Relaxed structures: TaNb2Mo3

In TaNb2Mo3, a fraction x of the Mo atoms was replaced by W. Every composition used one cell of 12 atoms with 6 of these sites, and the atoms and the lattice relaxed.

TaNb2Mo3 (P2/m), relaxed in r2SCAN+SOC:
{"group": "P2/m", "cell": {"a": 2.818, "b": 4.481, "c": 7.915, "beta": 90.65}, "sites": [["Mo", "1a", 0, 0, 0], ["Mo", "2m", 0.3374, 0, 0.6662], ["Nb", "2n", 0.3354, 0.5, 0.1667], ["Ta", "1f", 0, 0.5, 0.5]]}

TaNb2Mo3 (P2/m), relaxed in HSE06:
{"group": "P2/m", "cell": {"a": 2.845, "b": 4.433, "c": 7.841, "beta": 90.8}, "sites": [["Mo", "1a", 0, 0, 0], ["Mo", "2m", 0.3377, 0, 0.6668], ["Nb", "2n", 0.3355, 0.5, 0.1662], ["Ta", "1f", 0, 0.5, 0.5]]}

TaNb2Mo3 (P2/m), relaxed in HSEsol:
{"group": "P2/m", "cell": {"a": 2.806, "b": 4.412, "c": 7.83, "beta": 91.05}, "sites": [["Mo", "1a", 0, 0, 0], ["Mo", "2m", 0.3375, 0, 0.6667], ["Nb", "2n", 0.3353, 0.5, 0.1664], ["Ta", "1f", 0, 0.5, 0.5]]}

Ta2Nb4Mo5W (Cm), relaxed in PBEsol:
{"group": "Cm", "cell": {"a": 5.569, "b": 8.962, "c": 8.312, "beta": 109.27}, "sites": [["Mo", "2a", 0.0007, 0, 0], ["Mo", "2a", 0.1644, 0.5, 0.6667], ["Mo", "2a", 0.1654, 0, 0.6664], ["Mo", "2a", 0.335, 0.5, 0.3334], ["Mo", "2a", 0.4993, 0, 0.0002], ["Nb", "4b", 0.0845, 0.25, 0.8336], ["Nb", "4b", 0.4167, 0.2509, 0.1662], ["Ta", "4b", 0.2488, 0.2509, 0.5002], ["W", "2a", 0.3354, 0, 0.3335]]}

Ta2Nb4Mo5W (Cm), relaxed in HSE06:
{"group": "Cm", "cell": {"a": 5.679, "b": 8.895, "c": 8.314, "beta": 109.36}, "sites": [["Mo", "2a", 0.0006, 0, 0.9997], ["Mo", "2a", 0.1642, 0.5, 0.6672], ["Mo", "2a", 0.165, 0, 0.6664], ["Mo", "2a", 0.3354, 0.5, 0.3332], ["Mo", "2a", 0.4992, 0, 0.0003], ["Nb", "4b", 0.0848, 0.2501, 0.8338], ["Nb", "4b", 0.4168, 0.2515, 0.1658], ["Ta", "4b", 0.2483, 0.2515, 0.5003], ["W", "2a", 0.336, 0, 0.3333]]}

Ta2Nb4Mo5W (Cm), relaxed in HSEsol:
{"group": "Cm", "cell": {"a": 5.63, "b": 8.851, "c": 8.261, "beta": 109.31}, "sites": [["Mo", "2a", 0.0005, 0, 0.9997], ["Mo", "2a", 0.1643, 0.5, 0.6672], ["Mo", "2a", 0.1651, 0, 0.6664], ["Mo", "2a", 0.3353, 0.5, 0.3332], ["Mo", "2a", 0.4992, 0, 0.0003], ["Nb", "4b", 0.0848, 0.2501, 0.8337], ["Nb", "4b", 0.4168, 0.2514, 0.1659], ["Ta", "4b", 0.2484, 0.2515, 0.5003], ["W", "2a", 0.3358, 0, 0.3333]]}

Ta2Nb4Mo3W3 (Cm), relaxed in PBEsol:
{"group": "Cm", "cell": {"a": 5.562, "b": 9.008, "c": 8.314, "beta": 109.47}, "sites": [["Mo", "2a", 0.1651, 0.5, 0.6667], ["Mo", "2a", 0.3359, 0.5, 0.333], ["Mo", "2a", 0.4989, 0, 0.0002], ["Nb", "4b", 0.0845, 0.2517, 0.8336], ["Nb", "4b", 0.4155, 0.2501, 0.1664], ["Ta", "4b", 0.25, 0.2518, 0.5], ["W", "2a", 0.0013, 0, 0.9997], ["W", "2a", 0.1645, 0, 0.6665], ["W", "2a", 0.3343, 0, 0.3339]]}

Ta2Nb4Mo3W3 (Cm), relaxed in r2SCAN+SOC:
{"group": "Cm", "cell": {"a": 5.611, "b": 9.05, "c": 8.37, "beta": 109.46}, "sites": [["Mo", "2a", 0.1647, 0.5, 0.6665], ["Mo", "2a", 0.3365, 0.5, 0.3332], ["Mo", "2a", 0.4986, 0, 0.0004], ["Nb", "4b", 0.0846, 0.2523, 0.8335], ["Nb", "4b", 0.4155, 0.2501, 0.1666], ["Ta", "4b", 0.2499, 0.2524, 0.5], ["W", "2a", 0.0017, 0, 0.9995], ["W", "2a", 0.1639, 0, 0.6661], ["W", "2a", 0.3347, 0, 0.3344]]}

Ta2Nb4Mo3W3 (Cm), relaxed in HSE06:
{"group": "Cm", "cell": {"a": 5.667, "b": 8.951, "c": 8.313, "beta": 109.48}, "sites": [["Mo", "2a", 0.1648, 0.5, 0.667], ["Mo", "2a", 0.3361, 0.5, 0.3324], ["Mo", "2a", 0.4989, 0, 0.0006], ["Nb", "4b", 0.0848, 0.2529, 0.8338], ["Nb", "4b", 0.4152, 0.2502, 0.1662], ["Ta", "4b", 0.25, 0.2531, 0.5], ["W", "2a", 0.0012, 0, 0.9992], ["W", "2a", 0.1639, 0, 0.6667], ["W", "2a", 0.3351, 0, 0.334]]}

Ta2Nb4Mo3W3 (Cm), relaxed in HSEsol:
{"group": "Cm", "cell": {"a": 5.622, "b": 8.905, "c": 8.26, "beta": 109.45}, "sites": [["Mo", "2a", 0.1649, 0.5, 0.6669], ["Mo", "2a", 0.336, 0.5, 0.3324], ["Mo", "2a", 0.4989, 0, 0.0006], ["Nb", "4b", 0.0847, 0.2527, 0.8338], ["Nb", "4b", 0.4153, 0.2501, 0.1662], ["Ta", "4b", 0.25, 0.2529, 0.5], ["W", "2a", 0.0012, 0, 0.9992], ["W", "2a", 0.164, 0, 0.6667], ["W", "2a", 0.335, 0, 0.3341]]}

Ta2Nb4MoW5 (Cm), relaxed in HSE06:
{"group": "Cm", "cell": {"a": 5.656, "b": 9.007, "c": 8.32, "beta": 109.68}, "sites": [["Mo", "2a", 0.1648, 0.5, 0.6669], ["Nb", "4b", 0.0865, 0.2514, 0.8335], ["Nb", "4b", 0.4153, 0.2501, 0.1662], ["Ta", "4b", 0.2481, 0.2515, 0.5003], ["W", "2a", 0.0001, 0, 0.9996], ["W", "2a", 0.1642, 0, 0.6669], ["W", "2a", 0.3358, 0, 0.3337], ["W", "2a", 0.3362, 0.5, 0.3327], ["W", "2a", 0.4992, 0, 0.0004]]}

Ta2Nb4MoW5 (Cm), relaxed in HSEsol:
{"group": "Cm", "cell": {"a": 5.614, "b": 8.956, "c": 8.266, "beta": 109.62}, "sites": [["Mo", "2a", 0.1648, 0.5, 0.6669], ["Nb", "4b", 0.0863, 0.2514, 0.8334], ["Nb", "4b", 0.4153, 0.2501, 0.1662], ["Ta", "4b", 0.2482, 0.2515, 0.5003], ["W", "2a", 0.0001, 0, 0.9996], ["W", "2a", 0.1643, 0, 0.6668], ["W", "2a", 0.3357, 0, 0.3337], ["W", "2a", 0.3361, 0.5, 0.3327], ["W", "2a", 0.4992, 0, 0.0004]]}

TaNb2W3 (P2/m), relaxed in r2SCAN:
{"group": "P2/m", "cell": {"a": 2.802, "b": 4.551, "c": 7.885, "beta": 90.05}, "sites": [["Nb", "2n", 0.3357, 0.5, 0.8335], ["Ta", "1f", 0, 0.5, 0.5], ["W", "1a", 0, 0, 0], ["W", "2m", 0.3375, 0, 0.3335]]}

TaNb2W3 (P2/m), relaxed in r2SCAN+SOC:
{"group": "P2/m", "cell": {"a": 2.8, "b": 4.558, "c": 7.884, "beta": 90.07}, "sites": [["Nb", "2n", 0.3357, 0.5, 0.8335], ["Ta", "1f", 0, 0.5, 0.5], ["W", "1a", 0, 0, 0], ["W", "2m", 0.3381, 0, 0.3336]]}

TaNb2W3 (P2/m), relaxed in HSE06:
{"group": "P2/m", "cell": {"a": 2.823, "b": 4.518, "c": 7.836, "beta": 90.13}, "sites": [["Nb", "2n", 0.3359, 0.5, 0.1662], ["Ta", "1f", 0, 0.5, 0.5], ["W", "1a", 0, 0, 0], ["W", "2m", 0.3383, 0, 0.6669]]}

TaNb2W3 (P2/m), relaxed in HSEsol:
{"group": "P2/m", "cell": {"a": 2.803, "b": 4.492, "c": 7.788, "beta": 90.15}, "sites": [["Nb", "2n", 0.3357, 0.5, 0.1662], ["Ta", "1f", 0, 0.5, 0.5], ["W", "1a", 0, 0, 0], ["W", "2m", 0.3381, 0, 0.6669]]}
